Relaxed structures: LaCuGa3

In LaCuGa3, a fraction x of the Ga atoms was replaced by Al. Every composition used one cell of 10 atoms with 6 of these sites, and the atoms and the lattice relaxed.

LaCuGa3 (Fmm2), relaxed in r2SCAN (our DFT code):
{"group": "Fmm2", "cell": {"a": 6.047, "b": 6.054, "c": 10.41}, "sites": [["Cu", "4a", 0, 0, 0.373], ["Ga", "4a", 0, 0, 0.6049], ["Ga", "8b", 0.25, 0.25, 0.2582], ["La", "4a", 0, 0, 0.0086]]}

LaCuGa3 (Fmm2), relaxed in SG4 (VASP):
{"group": "Fmm2", "cell": {"a": 5.992, "b": 5.998, "c": 10.34}, "sites": [["Cu", "4a", 0, 0, 0.3737], ["Ga", "4a", 0, 0, 0.6043], ["Ga", "8b", 0.25, 0.25, 0.2581], ["La", "4a", 0, 0, 0.0087]]}

LaCuGa3 (Fmm2), relaxed in r2SCAN+D3(BJ)-ATM+SOC (our DFT code):
{"group": "Fmm2", "cell": {"a": 6.016, "b": 6.024, "c": 10.379}, "sites": [["Cu", "4a", 0, 0, 0.3733], ["Ga", "4a", 0, 0, 0.6049], ["Ga", "8b", 0.25, 0.25, 0.2581], ["La", "4a", 0, 0, 0.0085]]}

LaCuGa3 (Fmm2), relaxed in HSE06 (our DFT code):
{"group": "Fmm2", "cell": {"a": 6.042, "b": 6.05, "c": 10.544}, "sites": [["Cu", "4a", 0, 0, 0.3741], ["Ga", "4a", 0, 0, 0.604], ["Ga", "8b", 0.25, 0.25, 0.2578], ["La", "4a", 0, 0, 0.0092]]}

LaCuGa3 (Fmm2), relaxed in LDA (CP2K):
{"group": "Fmm2", "cell": {"a": 5.967, "b": 5.972, "c": 10.216}, "sites": [["Cu", "4a", 0, 0, 0.3725], ["Ga", "4a", 0, 0, 0.6047], ["Ga", "8b", 0.25, 0.25, 0.2585], ["La", "4a", 0, 0, 0.0086]]}

La2Cu2AlGa5 (Amm2), relaxed in r2SCAN+D3(BJ)-ATM+SOC (our DFT code):
{"group": "Amm2", "cell": {"a": 6.043, "b": 6.038, "c": 10.359}, "sites": [["Al", "2a", 0, 0, 0.6091], ["Cu", "2a", 0, 0, 0.3765], ["Cu", "2b", 0.5, 0, 0.8716], ["Ga", "2b", 0.5, 0, 0.1032], ["Ga", "8f", 0.2515, 0.2462, 0.2579], ["La", "2a", 0, 0, 0.0064], ["La", "2b", 0.5, 0, 0.5073]]}

La2Cu2Al3Ga3 (C2), relaxed in PBEsol (our DFT code):
{"group": "C2", "cell": {"a": 5.963, "b": 10.556, "c": 5.965, "beta": 90.08}, "sites": [["Al", "2a", 0, 0.9924, 0], ["Al", "2b", 0, 0.4921, 0.5], ["Al", "2b", 0, 0.9915, 0.5], ["Cu", "4c", 0.2499, 0.8757, 0.2496], ["Ga", "2a", 0, 0.492, 0], ["Ga", "4c", 0.2497, 0.6481, 0.251], ["La", "4c", 0.2496, 0.2394, 0.2485]]}

La2Cu2Al3Ga3 (C2), relaxed in SG4 (VASP):
{"group": "C2", "cell": {"a": 5.955, "b": 10.585, "c": 5.957, "beta": 90.1}, "sites": [["Al", "2a", 0, 0.9927, 0], ["Al", "2b", 0, 0.4924, 0.5], ["Al", "2b", 0, 0.9918, 0.5], ["Cu", "4c", 0.25, 0.8748, 0.2496], ["Ga", "2a", 0, 0.4923, 0], ["Ga", "4c", 0.2497, 0.6477, 0.251], ["La", "4c", 0.2496, 0.24, 0.2486]]}

La2Cu2Al3Ga3 (C2), relaxed in r2SCAN+D3(BJ)-ATM+SOC (our DFT code):
{"group": "C2", "cell": {"a": 5.977, "b": 10.614, "c": 5.98, "beta": 90.09}, "sites": [["Al", "2a", 0, 0.9927, 0], ["Al", "2b", 0, 0.4925, 0.5], ["Al", "2b", 0, 0.992, 0.5], ["Cu", "4c", 0.2496, 0.8757, 0.25], ["Ga", "2a", 0, 0.4921, 0], ["Ga", "4c", 0.2498, 0.647, 0.251], ["La", "4c", 0.2496, 0.2397, 0.2486]]}

La2Cu2Al3Ga3 (C2), relaxed in HSE06 (our DFT code):
{"group": "C2", "cell": {"a": 6.005, "b": 10.742, "c": 6.006, "beta": 90.13}, "sites": [["Al", "2a", 0, 0.993, 0], ["Al", "2b", 0, 0.4928, 0.5], ["Al", "2b", 0, 0.9923, 0.5], ["Cu", "4c", 0.2493, 0.8752, 0.2503], ["Ga", "2a", 0, 0.4925, 0], ["Ga", "4c", 0.2498, 0.6473, 0.251], ["La", "4c", 0.2495, 0.2394, 0.2487]]}

La2Cu2Al3Ga3 (C2), relaxed in LDA (CP2K):
{"group": "C2", "cell": {"a": 5.919, "b": 10.464, "c": 5.92, "beta": 90.11}, "sites": [["Al", "2a", 0, 0.9922, 0], ["Al", "2b", 0, 0.4919, 0.5], ["Al", "2b", 0, 0.9913, 0.5], ["Cu", "4c", 0.2496, 0.8762, 0.25], ["Ga", "2a", 0, 0.4919, 0], ["Ga", "4c", 0.2498, 0.6474, 0.2513], ["La", "4c", 0.2496, 0.2398, 0.2484]]}

La2Cu2Al5Ga (Amm2), relaxed in r2SCAN+D3(BJ)-ATM+SOC (our DFT code):
{"group": "Amm2", "cell": {"a": 6.009, "b": 6.008, "c": 10.637}, "sites": [["Al", "2a", 0, 0, 0.6024], ["Al", "8f", 0.2514, 0.2483, 0.2582], ["Cu", "2a", 0, 0, 0.3745], ["Cu", "2b", 0.5, 0, 0.8738], ["Ga", "2b", 0.5, 0, 0.102], ["La", "2a", 0, 0, 0.0104], ["La", "2b", 0.5, 0, 0.51]]}

LaCuAl3 (Fmm2), relaxed in r2SCAN (our DFT code):
{"group": "Fmm2", "cell": {"a": 6.06, "b": 6.062, "c": 10.669}, "sites": [["Al", "4a", 0, 0, 0.6019], ["Al", "8b", 0.25, 0.25, 0.2588], ["Cu", "4a", 0, 0, 0.374], ["La", "4a", 0, 0, 0.0094]]}

LaCuAl3 (started in Fmm2), relaxed in SG4 (VASP):
{"group": "I4mm", "cell": {"a": 4.255, "c": 10.595}, "sites": [["Al", "2a", 0, 0, 0.3987], ["Al", "4b", 0, 0.5, 0.241], ["Cu", "2a", 0, 0, 0.6253], ["La", "2a", 0, 0, 0.991]]}

LaCuAl3 (Fmm2), relaxed in r2SCAN+D3(BJ)-ATM+SOC (our DFT code):
{"group": "Fmm2", "cell": {"a": 6.033, "b": 6.034, "c": 10.627}, "sites": [["Al", "4a", 0, 0, 0.6019], ["Al", "8b", 0.25, 0.25, 0.2587], ["Cu", "4a", 0, 0, 0.3742], ["La", "4a", 0, 0, 0.0094]]}

LaCuAl3 (started in Fmm2), relaxed in HSE06 (our DFT code):
{"group": "I4mm", "cell": {"a": 4.288, "c": 10.701}, "sites": [["Al", "2a", 0, 0, 0.6018], ["Al", "4b", 0, 0.5, 0.2583], ["Cu", "2a", 0, 0, 0.3742], ["La", "2a", 0, 0, 0.0103]]}

LaCuAl3 (Fmm2), relaxed in LDA (CP2K):
{"group": "Fmm2", "cell": {"a": 5.973, "b": 5.974, "c": 10.474}, "sites": [["Al", "4a", 0, 0, 0.3986], ["Al", "8b", 0.25, 0.25, 0.2408], ["Cu", "4a", 0, 0, 0.6261], ["La", "4a", 0, 0, 0.9908]]}
